Relaxed structures: Ag9Cu

Films of Ag9Cu with (110) faces were cut to different thicknesses. Each has the bulk's composition, and bare surfaces. Indices refer to the conventional cell of the ordered crystal (P4/mmm). On the cubic axes of the simpler crystal in which Cu and Ag aren't told apart, (110) is of the type {100}. The in-plane lattice was held at the bulk's, and all atoms relaxed.

The (110) surface of Ag9Cu (P4/mmm), 4.1 Å film, relaxed in r2SCAN:
20
Lattice="19.8386 0 0 0 4.1052 0 0 0 15.0277" pbc="T T F"
Ag 1.769 0 6.456
Ag 5.847 0 6.519
Ag 9.919 0 6.517
Ag 13.992 0 6.519
Ag 18.069 0 6.456
Ag 3.797 2.053 6.526
Ag 7.891 2.053 6.517
Ag 11.948 2.053 6.517
Ag 16.042 2.053 6.526
Cu 0 2.053 6.712
Cu 0 0 8.315
Ag 3.797 0 8.502
Ag 7.891 0 8.511
Ag 11.948 0 8.511
Ag 16.042 0 8.502
Ag 5.847 2.053 8.509
Ag 9.919 2.053 8.511
Ag 13.992 2.053 8.509
Ag 1.769 2.053 8.572
Ag 18.069 2.053 8.572

The (110) surface of Ag9Cu (P4/mmm), 4.1 Å film, relaxed in PBEsol:
20
Lattice="19.6263 0 0 0 4.0554 0 0 0 15.0277" pbc="T T F"
Ag 1.759 0 6.476
Ag 5.788 0 6.529
Ag 9.813 0 6.528
Ag 13.838 0 6.529
Ag 17.867 0 6.476
Ag 3.764 2.028 6.535
Ag 7.807 2.028 6.528
Ag 11.82 2.028 6.528
Ag 15.863 2.028 6.535
Cu 0 2.028 6.7
Cu 0 0 8.328
Ag 3.764 0 8.493
Ag 7.807 0 8.5
Ag 11.82 0 8.5
Ag 15.863 0 8.493
Ag 5.788 2.028 8.499
Ag 9.813 2.028 8.5
Ag 13.838 2.028 8.499
Ag 1.759 2.028 8.552
Ag 17.867 2.028 8.552

The (110) surface of Ag9Cu (P4/mmm), 6.1 Å film, relaxed in r2SCAN:
30
Lattice="19.8386 0 0 0 4.1052 0 0 0 17.0554" pbc="T T F"
Ag 1.701 0 6.489
Ag 5.854 0 6.502
Ag 9.919 0 6.497
Ag 13.985 0 6.502
Ag 18.138 0 6.489
Ag 3.801 2.053 6.478
Ag 7.886 2.053 6.5
Ag 11.952 2.053 6.5
Ag 16.038 2.053 6.478
Cu 0 2.053 6.724
Cu 0 0 8.528
Ag 3.818 0 8.528
Ag 7.882 0 8.528
Ag 11.957 0 8.528
Ag 16.021 0 8.528
Ag 1.849 2.053 8.528
Ag 5.839 2.053 8.528
Ag 9.919 2.053 8.528
Ag 14 2.053 8.528
Ag 17.99 2.053 8.528
Cu 0 2.053 10.332
Ag 1.701 0 10.567
Ag 5.854 0 10.553
Ag 9.919 0 10.559
Ag 13.985 0 10.553
Ag 18.138 0 10.567
Ag 3.801 2.053 10.578
Ag 7.886 2.053 10.555
Ag 11.952 2.053 10.555
Ag 16.038 2.053 10.578

The (110) surface of Ag9Cu (P4/mmm), 6.1 Å film, relaxed in PBEsol:
30
Lattice="19.6263 0 0 0 4.0554 0 0 0 17.0554" pbc="T T F"
Ag 1.7 0 6.512
Ag 5.791 0 6.524
Ag 9.813 0 6.52
Ag 13.835 0 6.524
Ag 17.927 0 6.512
Ag 3.765 2.028 6.501
Ag 7.802 2.028 6.522
Ag 11.824 2.028 6.522
Ag 15.861 2.028 6.501
Cu 0 2.028 6.717
Cu 0 0 8.528
Ag 3.778 0 8.528
Ag 7.799 0 8.528
Ag 11.827 0 8.528
Ag 15.849 0 8.528
Ag 1.826 2.028 8.528
Ag 5.779 2.028 8.528
Ag 9.813 2.028 8.528
Ag 13.847 2.028 8.528
Ag 17.801 2.028 8.528
Cu 0 2.028 10.339
Ag 1.7 0 10.544
Ag 5.791 0 10.532
Ag 9.813 0 10.536
Ag 13.835 0 10.532
Ag 17.927 0 10.544
Ag 7.802 2.028 10.533
Ag 11.824 2.028 10.533
Ag 3.765 2.028 10.554
Ag 15.861 2.028 10.554
